Relaxed structures: Cs2NaRhCl6

In Cs2NaRhCl6, every Na atom was replaced by K or Ag. Each began in the structure of Cs2NaRhCl6, and the atoms and the lattice relaxed within its symmetry.

Cs2NaRhCl6 (Fm-3m), relaxed in PBEsol (VASP):
{"group": "Fm-3m", "cell": {"a": 10.19}, "sites": [["Cl", "24e", 0, 0, 0.2709], ["Cs", "8c", 0.25, 0.25, 0.25], ["Na", "4a", 0, 0, 0], ["Rh", "4b", 0, 0, 0.5]]}

Cs2NaRhCl6 (Fm-3m), relaxed in LDA (GPAW):
{"group": "Fm-3m", "cell": {"a": 9.959}, "sites": [["Cl", "24e", 0, 0, 0.2676], ["Cs", "8c", 0.25, 0.25, 0.25], ["Na", "4a", 0, 0, 0], ["Rh", "4b", 0, 0, 0.5]]}

Cs2NaRhCl6 (Fm-3m), relaxed in TM (VASP):
{"group": "Fm-3m", "cell": {"a": 10.178}, "sites": [["Cl", "24e", 0, 0, 0.268], ["Cs", "8c", 0.25, 0.25, 0.25], ["Na", "4a", 0, 0, 0], ["Rh", "4b", 0, 0, 0.5]]}

Cs2NaRhCl6 (Fm-3m), relaxed in PBEsol0 (VASP):
{"group": "Fm-3m", "cell": {"a": 10.172}, "sites": [["Cl", "24e", 0, 0, 0.2714], ["Cs", "8c", 0.25, 0.25, 0.25], ["Na", "4a", 0, 0, 0], ["Rh", "4b", 0, 0, 0.5]]}

Cs2NaRhCl6 (Fm-3m), relaxed in vdW-DF-C09 (SIESTA):
{"group": "Fm-3m", "cell": {"a": 10.137}, "sites": [["Cl", "24e", 0, 0, 0.2677], ["Cs", "8c", 0.25, 0.25, 0.25], ["Na", "4a", 0, 0, 0], ["Rh", "4b", 0, 0, 0.5]]}

Cs2KRhCl6 (Fm-3m), relaxed in PBEsol (VASP):
{"group": "Fm-3m", "cell": {"a": 10.517}, "sites": [["Cl", "24e", 0, 0, 0.279], ["Cs", "8c", 0.25, 0.25, 0.25], ["K", "4a", 0, 0, 0], ["Rh", "4b", 0, 0, 0.5]]}

Cs2KRhCl6 (Fm-3m), relaxed in vdW-DF-C09 (SIESTA):
{"group": "Fm-3m", "cell": {"a": 10.445}, "sites": [["Cl", "24e", 0, 0, 0.2757], ["Cs", "8c", 0.25, 0.25, 0.25], ["K", "4a", 0, 0, 0], ["Rh", "4b", 0, 0, 0.5]]}

Cs2AgRhCl6 (Fm-3m), relaxed in LDA (GPAW):
{"group": "Fm-3m", "cell": {"a": 9.834}, "sites": [["Ag", "4a", 0, 0, 0], ["Cl", "24e", 0, 0, 0.2622], ["Cs", "8c", 0.25, 0.25, 0.25], ["Rh", "4b", 0, 0, 0.5]]}

Cs2AgRhCl6 (Fm-3m), relaxed in TM (VASP):
{"group": "Fm-3m", "cell": {"a": 10.091}, "sites": [["Ag", "4a", 0, 0, 0], ["Cl", "24e", 0, 0, 0.2642], ["Cs", "8c", 0.25, 0.25, 0.25], ["Rh", "4b", 0, 0, 0.5]]}

Cs2AgRhCl6 (Fm-3m), relaxed in PBEsol0 (VASP):
{"group": "Fm-3m", "cell": {"a": 10.043}, "sites": [["Ag", "4a", 0, 0, 0], ["Cl", "24e", 0, 0, 0.2671], ["Cs", "8c", 0.25, 0.25, 0.25], ["Rh", "4b", 0, 0, 0.5]]}

Cs2AgRhCl6 (Fm-3m), relaxed in vdW-DF-C09 (SIESTA):
{"group": "Fm-3m", "cell": {"a": 10.041}, "sites": [["Ag", "4a", 0, 0, 0], ["Cl", "24e", 0, 0, 0.2639], ["Cs", "8c", 0.25, 0.25, 0.25], ["Rh", "4b", 0, 0, 0.5]]}
